Ba2Pd4Bi3As (I4mm)

This crystal was built from BaPd2As2 (P4/mmm) by replacing 75% of the As by Bi in an ordered pattern.

Method
The geometry is from r2SCAN (VASP, 520 eV cutoff) under symmetry constraints. Single-point runs followed with rVV10 (VASP). Values from PBEsol (GPAW) and the machine-learned potential SevenNet-0 follow a separate relaxation.

Computing times, on virtual CPUs of a shared Intel Xeon server
Method | k-points | One run
r2SCAN (VASP) | 6×6×6 | not given
PBEsol (GPAW) | 6×6×6 | 96 s on 6 CPUs
rVV10 (VASP) | 6×6×6 | not given
SevenNet-0 | n/a | under 1 s on 1 CPU
One run is the wall time to compute the 10-atom cell from scratch, at fixed geometry with those k-points, plus any analysis of its bands, orbitals and charges, which differs between methods.

A machine-learned potential finds that this structure, once disturbed, distorts and gains at least 8 meV per atom. The density of states is a broadened average over interpolated bands, and can be 20% or more from the value at the Fermi level itself.

Structure
The crystal is tetragonal (I4mm). Its primitive cell in JSON:
{"lattice_angstrom": [[-4.5748, 4.5748, 0.0], [-4.5748, -4.5748, 0.0], [4.5748, 0.0, 6.3437]], "species": ["Bi", "Bi", "Bi", "As", "Pd", "Pd", "Pd", "Pd", "Ba", "Ba"], "fractional": [[0.3709, 0.8709, 0.7417], [0.8711, 0.3711, 0.7421], [0.1274, 0.6274, 0.2548], [0.6385, 0.1385, 0.2769], [0.983, 0.9981, 0.4812], [0.4981, 0.483, 0.4812], [0.4981, 0.9981, 0.4812], [0.983, 0.483, 0.4812], [0.0149, 0.0149, 0.0299], [0.5149, 0.5149, 0.0299]]}

Properties
Method | Formation energy (eV/atom) | Volume per atom (Å³) | Density of states within 0.4 eV of E_F (states/eV per atom)
r2SCAN | −0.623 | 26.55 | 0.51
PBEsol | −0.548 | 25.50 | 0.58
SevenNet-0 | −0.643 | 27.68 | n/a
rVV10 | n/a | n/a | 0.59

It has no band gap in r2SCAN.

Stability
At 0 K, SevenNet-0 finds it unstable, with imaginary vibration at the zone centre (down to 25i cm⁻¹).